Computed properties of Ag3Cu2 (P4/nmm)

The starting structure is a calculated one from the Open Quantum Materials Database.

Method
Our DFT code relaxed the cell in r2SCAN, with our DFT code's soft PAW datasets, plane waves to 500 eV, Gaussian smearing of 0.1 eV. A copy was also relaxed with PBEsol (our DFT code) and the machine-learned potential MACE-MPA-0.

Computing times, on virtual CPUs of a shared AMD EPYC server
Method | k-points | One run
r2SCAN (our DFT code) | 11×11×2 | 81 s on 1 CPU
r2SCAN (VASP) | 11×11×2 | not given
PBEsol (our DFT code) | 11×11×2 | 48 s on 1 CPU
r2SCAN+D3(BJ)-ATM (our DFT code) | 11×11×2 | 34 s on 1 CPU
HSE06 (our DFT code) | 10×10×2 | 45 s on 8 CPUs
HSE12 (our DFT code) | 10×10×2 | 47 s on 8 CPUs
MACE-MPA-0 | n/a | under 1 s on 1 CPU
One run is the wall time to compute the 10-atom cell from scratch, at fixed geometry with those k-points, plus any analysis of its bands, orbitals and charges, which differs between methods.

The density of states is a broadened average over interpolated bands, and can be 20% or more from the value at the Fermi level itself.

Structure
The crystal is tetragonal (P4/nmm). Its primitive cell in extended XYZ format, in Å:
10
Lattice="2.8674 0 0 0 2.8674 0 0 0 18.1853" pbc="T T T"
Cu 1.434 0 0.698
Cu 0 1.434 17.487
Cu 1.434 0 16.093
Cu 0 1.434 2.092
Ag 1.434 0 3.862
Ag 0 1.434 14.323
Ag 1.434 0 8.047
Ag 0 1.434 10.139
Ag 1.434 0 12.229
Ag 0 1.434 5.957

Properties
Property | r2SCAN | PBEsol | MACE-MPA-0
Formation energy (eV/atom) | 0.038 | 0.034 | 0.034
Volume per atom (Å³) | 14.95 | 14.53 | 15.66
Bulk modulus (GPa) | n/a | 132 | 93
Density of states at E_F (states/eV per atom) | 0.27 | 0.28 | n/a
Highest phonon at Γ (cm⁻¹) | n/a | 236 | 211

It has no band gap in r2SCAN. It has none in HSE06 or HSE12 either.

Experiment
A sample of this composition has been made, with a cell that fits Fm-3m (Klement, 1962).

Stability
At 0 K, PBEsol finds no imaginary vibration at the zone centre. In r2SCAN it is unstable against its elements.